Relaxed structures: InGaZnO4

In InGaZnO4, every Ga atom was replaced by Al or Sc. Each began in the structure of InGaZnO4, and the atoms and the lattice relaxed within its symmetry.

InScZnO4 (R3m), relaxed in PBEsol (Quantum ESPRESSO):
{"group": "R3m", "cell": {"a": 3.392, "c": 26.362}, "sites": [["In", "3a", 0, 0, 0.9995], ["O", "3a", 0, 0, 0.1326], ["O", "3a", 0, 0, 0.2926], ["O", "3a", 0, 0, 0.7042], ["O", "3a", 0, 0, 0.8791], ["Sc", "3a", 0, 0, 0.2132], ["Zn", "3a", 0, 0, 0.7788]]}

InScZnO4 (R3m), held on the lattice of InGaZnO4, relaxed in PBEsol (Quantum ESPRESSO):
{"group": "R3m", "cell": {"a": 3.312, "c": 25.742}, "sites": [["In", "3a", 0, 0, 0.9998], ["O", "3a", 0, 0, 0.132], ["O", "3a", 0, 0, 0.2924], ["O", "3a", 0, 0, 0.7046], ["O", "3a", 0, 0, 0.8788], ["Sc", "3a", 0, 0, 0.2131], ["Zn", "3a", 0, 0, 0.7794]]}
